Crystal record: Mn2AsBr (P-6m2)

The starting structure is that of MnTe (P6_3/mmc), with Te replaced by equal parts of As and Br in one ordered arrangement.

PBEsol: plane-wave DFT (VASP), gave the structure
PBE0: hybrid DFT (VASP), at the PBEsol geometry
PET-OMat-S: machine-learned potential, relaxed for itself

Computing times, on virtual CPUs of a shared server
Method | k-points | One run
PBEsol (VASP) | 9×9×4 | 52 s on 1 CPU
r2SCAN (VASP) | 9×9×4 | 3.8 min on 1 CPU
PBE0 (VASP) | 5×5×3 | 9.6 min on 2 CPUs
PET-OMat-S | n/a | under 1 s on 1 CPU
One run is the wall time to compute the 4-atom cell from scratch, at fixed geometry with those k-points, plus any analysis of its bands, orbitals and charges, which differs between methods.

The PBE0 k-mesh misses a band edge, which was reached by a step of 0.22 eV along the PBEsol bands. The formation energy's elemental references include the Br2 molecule and antiferromagnetic fcc Mn. Bulk Mn2AsBr was computed with one antiparallel order, which can lower its symmetry. At its relaxed geometry under PBEsol, the parallel order ends about 150 meV per magnetic atom higher, and no other order was tried.

data_Mn2AsBr
_symmetry_space_group_name_H-M 'P-6m2'
_symmetry_Int_Tables_number 187
_cell_length_a 3.693
_cell_length_b 3.693
_cell_length_c 6.394
_cell_angle_alpha 90
_cell_angle_beta 90
_cell_angle_gamma 120
loop_
_atom_site_label
_atom_site_fract_x
_atom_site_fract_y
_atom_site_fract_z
Mn1 0.6667 0.3333 0.2058
As1 0 0 0
Br1 0.3333 0.6667 0.5

Band gap (eV): PBEsol gives 0.35, PBE0 gives 2.10
Formation energy (eV/atom): PBEsol gives −0.127, PET-OMat-S gives −0.131
Volume per atom (Å³): PBEsol gives 18.88, PET-OMat-S gives 20.16
Harmonic-mean electron mass (m_e): PBEsol gives 1.122

In PBEsol the gap is indirect; the valence edge is mainly Mn d; the conduction edge is mainly Mn d. In GPAW, PBEsol gives a formation energy of −0.082 eV/atom. PBE in the program GPAW disagrees on the harmonic-mean electron mass, giving 1.799 m_e.

At 0 K, PBEsol finds almost no stiffness against one strain, though PBEsol in the program GPAW finds no imaginary vibration at the zone centre.